Relaxed structures: K3NaZn2Sn2

In K3NaZn2Sn2, one K atom in 12 (site 3 of 3) was replaced by Ca, Sr or Cs. All runs used one cell of 32 atoms, in which the atoms and the lattice relaxed.

K3NaZn2Sn2 (Pm), relaxed in r2SCAN:
{"group": "Pm", "cell": {"a": 6.502, "b": 6.07, "c": 6.975, "beta": 104.14}, "sites": [["K", "1a", 0.0157, 0, 0.0017], ["K", "1a", 0.6495, 0, 0.3253], ["K", "1b", 0.9225, 0.5, 0.6341], ["Na", "1b", 0.2825, 0.5, 0.3119], ["Sn", "1a", 0.2131, 0, 0.545], ["Sn", "1b", 0.6824, 0.5, 0.0731], ["Zn", "2c", 0.4646, 0.2442, 0.8029]]}

K3NaZn2Sn2 (Pm), relaxed in PBEsol:
{"group": "Pm", "cell": {"a": 6.466, "b": 5.997, "c": 6.888, "beta": 104.07}, "sites": [["K", "1a", 0.0155, 0, 0.001], ["K", "1a", 0.6457, 0, 0.3264], ["K", "1b", 0.9237, 0.5, 0.6348], ["Na", "1b", 0.2847, 0.5, 0.3121], ["Sn", "1a", 0.2075, 0, 0.5428], ["Sn", "1b", 0.687, 0.5, 0.0759], ["Zn", "2c", 0.4653, 0.2445, 0.8019]]}

K3NaZn2Sn2 (Pm), relaxed in r2SCAN+rVV10:
{"group": "Pm", "cell": {"a": 6.415, "b": 6.018, "c": 6.952, "beta": 104.2}, "sites": [["K", "1a", 0.0176, 0, 0.0012], ["K", "1a", 0.6498, 0, 0.3248], ["K", "1b", 0.9201, 0.5, 0.6346], ["Na", "1b", 0.2766, 0.5, 0.31], ["Sn", "1a", 0.2122, 0, 0.5438], ["Sn", "1b", 0.6851, 0.5, 0.0762], ["Zn", "2c", 0.4667, 0.2441, 0.8031]]}

K3NaZn2Sn2 (Pm), relaxed in HSE06:
{"group": "Pm", "cell": {"a": 6.586, "b": 6.171, "c": 6.944, "beta": 104.47}, "sites": [["K", "1a", 0.011, 0, 0.0026], ["K", "1a", 0.6451, 0, 0.3288], ["K", "1b", 0.9263, 0.5, 0.6317], ["Na", "1b", 0.2832, 0.5, 0.3017], ["Sn", "1a", 0.2099, 0, 0.5477], ["Sn", "1b", 0.6924, 0.5, 0.0748], ["Zn", "2c", 0.4634, 0.247, 0.8048]]}

Ca substituting for K (site 3 of 3) in K3NaZn2Sn2 (Pm), 1 in 12, relaxed in r2SCAN:
32
Lattice="4.9196 5.9645 6.7337 -4.9196 5.9645 -6.7337 -8.2057 0 6.5375" pbc="T T T"
Sn -4.572 5.936 -3.014
Zn -3.092 4.496 -1.469
Zn -3.27 7.417 -1.348
K -12.901 5.864 -0.138
K -6.657 5.95 -0.052
Sn -1.688 2.982 0.097
Sn -2.199 8.947 0.423
Na -4.937 2.982 1.836
Na 1.317 2.982 2.05
K -2.814 5.907 2.012
Na -5.199 8.947 2.003
K -9.485 5.957 2.18
Na 1.31 8.947 2.288
Sn -6.06 5.747 3.446
Sn 0.348 5.993 3.719
Ca -7.717 2.982 4.006
K -7.989 8.947 4.134
K -1.748 8.947 4.169
K -1.596 2.982 4.256
Zn -4.892 7.166 5.327
Zn 1.827 7.433 5.265
Zn -4.892 10.727 5.327
Zn -4.911 1.583 5.364
Zn -4.911 4.381 5.364
Zn 1.65 4.512 5.386
K -7.981 6.065 6.596
K -1.738 5.979 6.682
Sn -4.103 8.947 7.067
Sn -3.817 2.982 7.243
K 2.106 6.023 8.746
K -4.566 5.972 8.914
Sn -1.141 6.182 10.18

Ca substituting for K (site 3 of 3) in K3NaZn2Sn2 (Pm), 1 in 12, relaxed in PBEsol:
32
Lattice="4.8612 5.903 6.6581 -4.8612 5.903 -6.6581 -8.131 0 6.4807" pbc="T T T"
Sn -4.544 5.88 -2.996
Zn -3.048 4.449 -1.458
Zn -3.223 7.346 -1.333
K -12.778 5.811 -0.133
K -6.566 5.913 -0.051
Sn -1.646 2.952 0.121
Sn -2.15 8.855 0.454
Na -4.932 2.952 1.785
Na 1.3 2.952 2.028
K -2.81 5.84 1.994
Na -5.131 8.855 2.017
K -9.413 5.9 2.174
Na 1.292 8.855 2.246
Sn -6.027 5.711 3.415
Sn 0.317 5.926 3.662
Ca -7.667 2.952 3.97
K -7.945 8.855 4.1
K -1.709 8.855 4.149
K -1.59 2.952 4.205
Zn 1.813 7.358 5.2
Zn -4.872 1.562 5.313
Zn -4.872 4.341 5.313
Zn 1.639 4.46 5.325
Zn -4.833 7.123 5.284
Zn -4.833 10.586 5.284
K -7.917 5.995 6.525
K -1.705 5.893 6.607
Sn -4.006 8.855 7.051
Sn -3.77 2.952 7.187
K 2.051 5.966 8.652
K -4.551 5.906 8.832
Sn -1.166 6.095 10.073

Ca substituting for K (site 3 of 3) in K3NaZn2Sn2 (Pm), 1 in 12, relaxed in r2SCAN+rVV10:
32
Lattice="4.8466 5.9204 6.6927 -4.8466 5.9204 -6.6927 -8.1045 0 6.5127" pbc="T T T"
Sn -4.509 5.9 -3.009
Zn -3.043 4.466 -1.456
Zn -3.21 7.366 -1.335
K -12.735 5.818 -0.123
K -6.54 5.921 -0.052
Sn -1.669 2.96 0.135
Sn -2.151 8.881 0.45
Na -4.919 2.96 1.786
Na 1.282 2.96 2.043
K -2.783 5.86 2.007
Na -5.158 8.881 1.988
K -9.358 5.924 2.174
Na 1.261 8.881 2.258
Sn -5.993 5.728 3.442
Sn 0.338 5.941 3.683
Ca -7.657 2.96 3.993
K -7.917 8.881 4.126
K -1.604 2.96 4.206
K -1.729 8.881 4.156
Zn 1.804 7.375 5.237
Zn -4.841 1.562 5.337
Zn -4.841 4.359 5.337
Zn -4.819 7.143 5.314
Zn -4.819 10.618 5.314
Zn 1.636 4.475 5.358
K -1.694 5.92 6.641
K -7.888 6.023 6.57
Sn -4.007 8.881 7.08
Sn -3.759 2.96 7.213
K 2.064 5.981 8.7
K -4.511 5.917 8.866
Sn -1.146 6.113 10.135

Ca substituting for K (site 3 of 3) in K3NaZn2Sn2 (Pm), 1 in 12, relaxed in HSE06:
32
Lattice="4.9125 6.1156 6.6426 -4.9125 6.1156 -6.6426 -8.2907 0 6.5199" pbc="T T T"
Sn -4.542 6.1 -2.999
Zn -3.11 4.604 -1.427
Zn -3.272 7.627 -1.31
K -6.649 6.11 -0.033
Sn -1.764 3.058 0.202
Sn -2.187 9.173 0.484
Na -5.044 3.058 1.869
Na 1.378 3.058 1.913
Na -5.27 9.173 1.945
K -2.918 6.085 2.094
Na 1.364 9.173 2.143
K -9.564 6.133 2.154
Sn -6.197 5.922 3.535
Sn 0.37 6.131 3.644
Ca -7.868 3.058 4.025
K -8.113 9.173 4.124
K -1.536 3.058 4.15
K -1.637 9.173 4.151
Zn 1.802 7.628 5.216
Zn -4.948 1.629 5.347
Zn -4.948 4.486 5.347
Zn 1.641 4.604 5.333
Zn -4.986 7.495 5.306
Zn -4.986 10.852 5.306
K -1.737 6.121 6.609
K -8.192 6.196 6.566
K -8.192 12.15 6.566
Sn -3.964 9.173 7.079
Sn -3.735 3.058 7.16
K 1.995 6.147 8.737
K -4.651 6.098 8.796
Sn -1.285 6.309 10.177

Sr substituting for K (site 3 of 3) in K3NaZn2Sn2 (Pm), 1 in 12, relaxed in r2SCAN:
32
Lattice="4.8764 5.9887 6.7722 -4.8764 5.9887 -6.7722 -8.1695 0 6.6026" pbc="T T T"
Sn -4.451 5.96 -3.056
Zn -3.059 4.52 -1.43
Zn -3.213 7.437 -1.333
K -6.522 5.985 -0.053
Sn -1.828 2.994 0.276
Sn -2.221 8.983 0.476
Na -4.912 2.994 1.95
Na 1.282 2.994 2.024
K -9.42 6.036 2.078
K -2.809 5.959 2.115
Na -5.192 8.983 2.09
Na 1.318 8.983 2.282
Sn -6.074 5.869 3.514
Sn 0.425 6.017 3.716
Sr -7.885 2.994 4.029
K -8.076 8.983 4.139
K -1.661 8.983 4.237
K -1.523 2.994 4.279
Zn -4.872 1.54 5.344
Zn -4.872 4.448 5.344
Zn 1.818 7.458 5.342
Zn 1.664 4.54 5.439
Zn -4.878 7.296 5.361
Zn -4.878 10.67 5.361
K -1.646 5.992 6.72
K -8.005 6.112 6.664
K -8.005 11.854 6.664
Sn -4.001 8.983 7.148
Sn -3.805 2.994 7.19
K -4.544 5.942 8.85
K 2.068 6.019 8.887
Sn -1.198 6.109 10.286

Sr substituting for K (site 3 of 3) in K3NaZn2Sn2 (Pm), 1 in 12, relaxed in PBEsol:
32
Lattice="4.8394 5.9228 6.6973 -4.8394 5.9228 -6.6973 -8.0977 0 6.5226" pbc="T T T"
Sn -4.438 5.902 -3.043
Zn -3.025 4.473 -1.422
Zn -3.178 7.362 -1.321
K -6.445 5.927 -0.062
Sn -1.796 2.961 0.292
Sn -2.173 8.884 0.499
Na -4.9 2.961 1.89
Na 1.283 2.961 2.012
K -2.811 5.89 2.101
K -9.362 5.969 2.054
Na -5.137 8.884 2.059
Na 1.316 8.884 2.246
Sn -6.057 5.82 3.474
Sn 0.401 5.944 3.654
Sr -7.834 2.961 3.989
K -8.024 8.884 4.091
K -1.506 2.961 4.217
K -1.616 8.884 4.197
Zn -4.825 1.522 5.274
Zn -4.825 4.401 5.274
Zn -4.822 7.244 5.293
Zn 1.814 7.372 5.275
Zn -4.822 10.524 5.293
Zn 1.661 4.483 5.376
K -1.606 5.919 6.636
K -7.951 6.037 6.578
K -7.951 11.732 6.578
Sn -3.739 2.961 7.114
Sn -3.903 8.884 7.096
K -4.523 5.876 8.751
K 2.029 5.956 8.799
Sn -1.217 6.026 10.171

Sr substituting for K (site 3 of 3) in K3NaZn2Sn2 (Pm), 1 in 12, relaxed in r2SCAN+rVV10:
32
Lattice="4.7919 5.9409 6.7485 -4.7919 5.9409 -6.7485 -8.0621 0 6.6041" pbc="T T T"
Sn -4.38 5.92 -3.053
Zn -3.007 4.485 -1.416
Zn -3.146 7.379 -1.319
K -6.402 5.939 -0.048
Sn -1.806 2.97 0.31
Sn -2.168 8.911 0.502
Na -4.895 2.97 1.918
Na 1.244 2.97 2.041
K -2.768 5.908 2.112
K -9.277 5.989 2.087
Na -5.157 8.911 2.063
Na 1.246 8.911 2.253
Sn -5.995 5.832 3.517
Sn 0.412 5.962 3.695
Sr -7.812 2.97 4.046
K -7.98 8.911 4.155
K -1.661 8.911 4.233
K -1.538 2.97 4.259
Zn -4.796 1.522 5.341
Zn -4.796 4.419 5.341
Zn 1.785 7.397 5.332
Zn 1.646 4.503 5.429
Zn -4.802 7.25 5.362
Zn -4.802 10.572 5.362
K -1.61 5.943 6.7
K -7.888 6.058 6.666
K -7.888 11.764 6.666
Sn -3.75 2.97 7.195
Sn -3.933 8.911 7.167
K -4.485 5.892 8.836
K 2.024 5.973 8.86
Sn -1.203 6.049 10.266

Sr substituting for K (site 3 of 3) in K3NaZn2Sn2 (Pm), 1 in 12, relaxed in HSE06:
32
Lattice="4.8888 6.14 6.6813 -4.8888 6.14 -6.6813 -8.2805 0 6.579" pbc="T T T"
Sn -4.481 6.112 -3.007
Zn -3.099 4.616 -1.388
Zn -3.238 7.647 -1.3
K -6.598 6.129 -0.023
Sn -1.851 3.07 0.326
Sn -2.19 9.21 0.503
Na -4.979 3.07 1.929
Na 1.346 3.07 1.907
Na -5.267 9.21 1.995
K -9.542 6.194 2.104
Na 1.345 9.21 2.146
K -2.903 6.129 2.152
Sn -6.187 6.006 3.567
Sn 0.408 6.168 3.675
Sr -7.979 3.07 4.022
K -8.146 9.21 4.139
K -1.508 3.07 4.203
K -1.621 9.21 4.203
Zn -4.945 1.618 5.347
Zn -4.945 4.522 5.347
Zn -4.981 7.571 5.329
Zn 1.79 7.663 5.293
Zn -4.981 10.849 5.329
Zn 1.651 4.633 5.381
K -8.187 6.241 6.634
K -8.187 12.179 6.634
K -1.709 6.151 6.659
Sn -3.966 9.21 7.13
Sn -3.756 3.07 7.162
K -4.654 6.086 8.785
K 1.986 6.151 8.833
Sn -1.298 6.273 10.248

Cs substituting for K (site 3 of 3) in K3NaZn2Sn2 (Pm), 1 in 12, relaxed in r2SCAN:
32
Lattice="4.7061 6.0943 6.8363 -4.7061 6.0943 -6.8363 -8.2336 0 6.9291" pbc="T T T"
Sn -4.21 6.082 -3.089
Zn -3.072 7.579 -1.315
Zn -3.174 4.629 -1.218
K -12.821 6.101 0.089
K -6.329 6.108 0.052
Sn -2.163 9.141 0.533
Sn -2.349 3.047 0.657
Na 1.212 9.141 2.045
Na -5.26 3.047 2.183
Na 1.231 3.047 2.196
K -9.285 6.114 2.211
Na -5.168 9.141 2.236
K -2.812 6.116 2.288
Sn 0.496 6.106 3.748
Sn -6.031 6.195 3.754
Cs -8.205 3.047 4.413
K -1.641 3.047 4.396
K -8.13 9.141 4.393
K -1.58 9.141 4.404
Zn -4.872 1.405 5.5
Zn 1.634 4.609 5.522
Zn -4.872 4.689 5.5
Zn -4.838 7.654 5.503
Zn -4.838 10.629 5.503
Zn 1.533 7.559 5.618
K -8.115 6.088 6.925
K -1.623 6.08 6.888
Sn -4.058 3.047 7.324
Sn -3.912 9.141 7.39
K -4.579 6.075 9.047
K 1.894 6.073 9.125
Sn -1.325 5.994 10.59

Cs substituting for K (site 3 of 3) in K3NaZn2Sn2 (Pm), 1 in 12, relaxed in PBEsol:
32
Lattice="4.7054 6.0234 6.7481 -4.7054 6.0234 -6.7481 -8.1771 0 6.8015" pbc="T T T"
Sn -4.24 6.007 -3.074
Zn -3.064 7.489 -1.313
Zn -3.145 4.568 -1.228
K -6.305 6.029 0.028
K -12.777 6.022 0.051
Sn -2.143 9.035 0.537
Sn -2.287 3.012 0.65
Na 1.251 9.035 2.04
Na -5.196 3.012 2.145
Na 1.254 3.012 2.152
K -9.269 6.043 2.162
Na -5.138 9.035 2.176
K -2.829 6.043 2.257
Sn 0.465 6.039 3.674
Sn -6.037 6.111 3.675
Cs -8.131 3.012 4.322
K -1.599 3.012 4.33
K -8.075 9.035 4.311
K -1.556 9.035 4.328
Zn -4.827 1.395 5.406
Zn -4.827 4.628 5.406
Zn 1.641 4.558 5.435
Zn -4.8 7.565 5.399
Zn -4.8 10.505 5.399
Zn 1.561 7.479 5.52
K -8.071 6.025 6.799
K -1.599 6.018 6.776
Sn -3.971 3.012 7.227
Sn -3.849 9.035 7.287
K -4.563 6.004 8.91
K 1.876 6.003 9.005
Sn -1.332 5.936 10.423

Cs substituting for K (site 3 of 3) in K3NaZn2Sn2 (Pm), 1 in 12, relaxed in r2SCAN+rVV10:
32
Lattice="4.6245 6.0356 6.8107 -4.6245 6.0356 -6.8107 -8.1351 0 6.9336" pbc="T T T"
Sn -4.141 6.018 -3.08
Zn -3.016 7.503 -1.3
Zn -3.115 4.586 -1.197
K -12.622 6.049 0.111
K -6.23 6.046 0.061
Sn -2.126 9.053 0.556
Sn -2.298 3.018 0.685
Na 1.156 9.053 2.033
Na -5.217 3.018 2.191
Na 1.166 3.018 2.179
K -9.156 6.051 2.226
Na -5.145 9.053 2.218
K -2.77 6.06 2.287
Sn -5.955 6.129 3.744
Sn 0.483 6.054 3.73
Cs -8.122 3.018 4.422
K -1.641 3.018 4.401
K -8.047 9.053 4.404
K -1.588 9.053 4.397
Zn -4.804 1.391 5.504
Zn -4.804 4.644 5.504
Zn 1.608 4.569 5.511
Zn -4.776 7.577 5.5
Zn -4.776 10.53 5.5
Zn 1.509 7.485 5.614
K -7.998 6.022 6.922
K -1.605 6.025 6.872
Sn -4.009 3.018 7.341
Sn -3.871 9.053 7.398
K -4.532 6.02 9.037
K 1.855 6.011 9.097
Sn -1.331 5.943 10.555

Cs substituting for K (site 3 of 3) in K3NaZn2Sn2 (Pm), 1 in 12, relaxed in HSE06:
32
Lattice="4.7964 6.2007 6.7849 -4.7964 6.2007 -6.7849 -8.3495 0 6.8479" pbc="T T T"
Sn -4.333 6.191 -3.04
Zn -3.139 7.732 -1.3
Zn -3.228 4.68 -1.217
K -6.477 6.216 0.045
K -13.062 6.188 0.08
Sn -2.128 9.301 0.529
Sn -2.289 3.1 0.645
Na 1.283 9.301 1.982
Na -5.286 3.1 2.058
Na 1.282 3.1 2.104
Na -5.216 9.301 2.148
K -9.476 6.22 2.205
K -2.896 6.218 2.28
Sn 0.463 6.21 3.745
Sn -6.153 6.296 3.731
K -1.621 3.1 4.338
K -8.211 9.301 4.312
K -1.574 9.301 4.325
Cs -8.269 3.1 4.352
Zn -4.953 1.464 5.448
Zn -4.953 4.737 5.448
Zn 1.658 4.67 5.485
Zn -4.917 7.794 5.453
Zn -4.917 10.808 5.453
Zn 1.568 7.721 5.568
K -1.68 6.186 6.83
K -8.266 6.213 6.865
Sn -4.03 3.1 7.264
Sn -3.898 9.301 7.314
K -4.679 6.182 8.99
K 1.9 6.184 9.065
Sn -1.357 6.106 10.516
